Relaxed structures: VSnO4

In VSnO4, a fraction x of the V atoms was replaced by Ti. Every composition used one cell of 12 atoms with 2 of these sites, and the atoms and the lattice relaxed.

VSnO4 (Cmmm), spin-polarized, relaxed in r2SCAN+D3(BJ)-ATM (our DFT code):
{"group": "Cmmm", "cell": {"a": 6.465, "b": 6.508, "c": 3.1}, "sites": [["O", "4h", 0.2083, 0, 0.5], ["O", "4i", 0, 0.3139, 0], ["Sn", "2a", 0, 0, 0], ["V", "2c", 0, 0.5, 0.5]]}

VSnO4 (Cmmm), spin-polarized, relaxed in mBEEF (VASP):
{"group": "Cmmm", "cell": {"a": 6.513, "b": 6.55, "c": 3.106}, "sites": [["O", "4h", 0.2075, 0, 0.5], ["O", "4i", 0, 0.3142, 0], ["Sn", "2a", 0, 0, 0], ["V", "2c", 0, 0.5, 0.5]]}

VSnO4 (Cmmm), spin-polarized, relaxed in PBE0 (our DFT code):
{"group": "Cmmm", "cell": {"a": 6.454, "b": 6.504, "c": 3.089}, "sites": [["O", "4h", 0.2083, 0, 0.5], ["O", "4i", 0, 0.3144, 0], ["Sn", "2a", 0, 0, 0], ["V", "2c", 0, 0.5, 0.5]]}

TiVSn2O8 (Immm), spin-polarized, relaxed in PBEsol (our DFT code):
{"group": "Immm", "cell": {"a": 6.153, "b": 6.561, "c": 6.597}, "sites": [["O", "4g", 0, 0.2094, 0], ["O", "4h", 0, 0.2953, 0.5], ["O", "8m", 0.249, 0.5, 0.186], ["Sn", "4e", 0.2491, 0.5, 0.5], ["Ti", "2c", 0, 0, 0.5], ["V", "2d", 0, 0.5, 0]]}

TiVSn2O8 (Immm), spin-polarized, relaxed in r2SCAN+D3(BJ)-ATM (our DFT code):
{"group": "Immm", "cell": {"a": 6.165, "b": 6.535, "c": 6.574}, "sites": [["O", "4g", 0, 0.2085, 0], ["O", "4h", 0, 0.2965, 0.5], ["O", "8m", 0.25, 0.5, 0.1872], ["Sn", "4e", 0.249, 0.5, 0.5], ["Ti", "2c", 0, 0, 0.5], ["V", "2d", 0, 0.5, 0]]}

TiVSn2O8 (Immm), spin-polarized, relaxed in mBEEF (VASP):
{"group": "Immm", "cell": {"a": 6.177, "b": 6.574, "c": 6.609}, "sites": [["O", "4g", 0, 0.2078, 0], ["O", "4h", 0, 0.2961, 0.5], ["O", "8m", 0.2494, 0, 0.3131], ["Sn", "4e", 0.2491, 0.5, 0.5], ["Ti", "2c", 0, 0, 0.5], ["V", "2d", 0, 0.5, 0]]}

TiVSn2O8 (Immm), spin-polarized, relaxed in PBE0 (our DFT code):
{"group": "Immm", "cell": {"a": 6.15, "b": 6.524, "c": 6.567}, "sites": [["O", "4g", 0, 0.2084, 0], ["O", "4h", 0, 0.2965, 0.5], ["O", "8m", 0.2497, 0.5, 0.1865], ["Sn", "4e", 0.2491, 0.5, 0.5], ["Ti", "2c", 0, 0, 0.5], ["V", "2d", 0, 0.5, 0]]}

TiSnO4 (Cmmm), relaxed in HSE06 (our DFT code):
{"group": "Cmmm", "cell": {"a": 6.599, "b": 6.627, "c": 3.061}, "sites": [["O", "4h", 0.203, 0, 0.5], ["O", "4i", 0, 0.3136, 0], ["Sn", "2a", 0, 0, 0], ["Ti", "2c", 0, 0.5, 0.5]]}

TiSnO4 (Cmmm), relaxed in r2SCAN+D3(BJ)-ATM (our DFT code):
{"group": "Cmmm", "cell": {"a": 6.606, "b": 6.629, "c": 3.068}, "sites": [["O", "4h", 0.2033, 0, 0.5], ["O", "4i", 0, 0.3128, 0], ["Sn", "2a", 0, 0, 0], ["Ti", "2c", 0, 0.5, 0.5]]}

TiSnO4 (Cmmm), relaxed in mBEEF (VASP):
{"group": "Cmmm", "cell": {"a": 6.633, "b": 6.656, "c": 3.075}, "sites": [["O", "4h", 0.2036, 0, 0.5], ["O", "4i", 0, 0.3132, 0], ["Sn", "2a", 0, 0, 0], ["Ti", "2c", 0, 0.5, 0.5]]}

TiSnO4 (Cmmm), relaxed in PBE0 (our DFT code):
{"group": "Cmmm", "cell": {"a": 6.597, "b": 6.625, "c": 3.062}, "sites": [["O", "4h", 0.2031, 0, 0.5], ["O", "4i", 0, 0.3136, 0], ["Sn", "2a", 0, 0, 0], ["Ti", "2c", 0, 0.5, 0.5]]}
